Relaxed structures: GaAl2Sb3

The amount of Hg in GaAl2Sb3 was varied, by putting it in place of one Al atom (site 1 of 4) in cells of 48 and 12 atoms. In each cell the atoms and the lattice relaxed.

Hg substituting for Al (site 1 of 4) in GaAl2Sb3 (P3m1), 6.25% Hg, spin-polarized, relaxed in r2SCAN (VASP):
{"group": "P3m1", "cell": {"a": 8.694, "c": 21.608}, "sites": [["Al", "1a", 0, 0, 0.8334], ["Al", "1c", "2/3", "1/3", 0.3343], ["Al", "1c", "2/3", "1/3", 0.9996], ["Al", "3d", 0.0006, 0.5003, 0.1673], ["Al", "3d", 0.1673, 0.3346, 0.336], ["Al", "3d", 0.1683, 0.3365, 0.9988], ["Al", "3d", 0.5003, 0.0005, 0.8316], ["Ga", "1a", 0, 0, 0.5007], ["Ga", "1c", "2/3", "1/3", 0.6665], ["Ga", "3d", 0.1663, 0.3327, 0.6666], ["Ga", "3d", 0.5003, 0.0005, 0.502], ["Hg", "1a", 0, 0, 0.1712], ["Sb", "1a", 0, 0, 0.298], ["Sb", "1a", 0, 0, 0.6244], ["Sb", "1a", 0, 0, 0.958], ["Sb", "1c", "2/3", "1/3", 0.1243], ["Sb", "1c", "2/3", "1/3", 0.4592], ["Sb", "1c", "2/3", "1/3", 0.7895], ["Sb", "3d", 0.0005, 0.5002, 0.2919], ["Sb", "3d", 0.1663, 0.3326, 0.7901], ["Sb", "3d", 0.1676, 0.3353, 0.4602], ["Sb", "3d", 0.1713, 0.3427, 0.1219], ["Sb", "3d", 0.5001, 0.0001, 0.6253], ["Sb", "3d", 0.5007, 0.0014, 0.9557]]}

Hg substituting for Al (site 1 of 4) in GaAl2Sb3 (P3m1), 6.25% Hg, spin-polarized, relaxed in PBEsol (VASP):
{"group": "P3m1", "cell": {"a": 8.667, "c": 21.531}, "sites": [["Al", "1a", 0, 0, 0.8335], ["Al", "1c", "2/3", "1/3", 0.3343], ["Al", "1c", "2/3", "1/3", 0.9998], ["Al", "3d", 0.0013, 0.5006, 0.1671], ["Al", "3d", 0.1673, 0.3346, 0.336], ["Al", "3d", 0.1683, 0.3366, 0.9989], ["Al", "3d", 0.5002, 0.0005, 0.8315], ["Ga", "1a", 0, 0, 0.5006], ["Ga", "1c", "2/3", "1/3", 0.6664], ["Ga", "3d", 0.1662, 0.3325, 0.6665], ["Ga", "3d", 0.5003, 0.0006, 0.5021], ["Hg", "1a", 0, 0, 0.171], ["Sb", "1a", 0, 0, 0.2977], ["Sb", "1a", 0, 0, 0.6242], ["Sb", "1a", 0, 0, 0.9581], ["Sb", "1c", "2/3", "1/3", 0.1245], ["Sb", "1c", "2/3", "1/3", 0.4594], ["Sb", "1c", "2/3", "1/3", 0.7893], ["Sb", "3d", 0.0005, 0.5003, 0.2918], ["Sb", "3d", 0.1662, 0.3324, 0.7898], ["Sb", "3d", 0.1677, 0.3354, 0.4604], ["Sb", "3d", 0.1704, 0.3407, 0.1222], ["Sb", "3d", 0.5, 0.0001, 0.6253], ["Sb", "3d", 0.5007, 0.0014, 0.9556]]}

Hg substituting for Al (site 1 of 4) in GaAl2Sb3 (P3m1), 25% Hg, relaxed in r2SCAN (VASP):
12
Lattice="2.1704 -3.7593 0 2.1704 3.7593 0 0 0 21.9823" pbc="T T T"
Sb 2.17 1.253 2.531
Hg 0 0 3.811
Sb 0 0 6.571
Al 2.17 1.253 7.471
Sb 2.17 1.253 10.176
Ga 0 0 11.087
Sb 0 0 13.755
Ga 2.17 1.253 14.66
Sb 2.17 1.253 17.322
Al 0 0 18.235
Sb 0 0 20.919
Al 2.17 1.253 21.848

Hg substituting for Al (site 1 of 4) in GaAl2Sb3 (P3m1), 25% Hg, relaxed in PBEsol (VASP):
12
Lattice="2.1634 -3.7471 0 2.1634 3.7471 0 0 0 21.8767" pbc="T T T"
Sb 2.163 1.249 2.542
Hg 0 0 3.781
Sb 0 0 6.524
Al 2.163 1.249 7.429
Sb 2.163 1.249 10.126
Ga 0 0 11.028
Sb 0 0 13.686
Ga 2.163 1.249 14.583
Sb 2.163 1.249 17.236
Al 0 0 18.151
Sb 0 0 20.828
Al 2.163 1.249 21.758

Hg substituting for Al (site 1 of 4) in GaAl2Sb3 (P3m1), 25% Hg, relaxed in LDA (GPAW):
12
Lattice="2.1385 -3.704 0 2.1385 3.704 0 0 0 21.6259" pbc="T T T"
Sb 2.139 1.235 2.516
Hg 0 0 3.736
Sb 0 0 6.447
Al 2.139 1.235 7.341
Sb 2.139 1.235 10.007
Ga 0 0 10.901
Sb 0 0 13.529
Ga 2.139 1.235 14.417
Sb 2.139 1.235 17.039
Al 0 0 17.944
Sb 0 0 20.591
Al 2.139 1.235 21.511
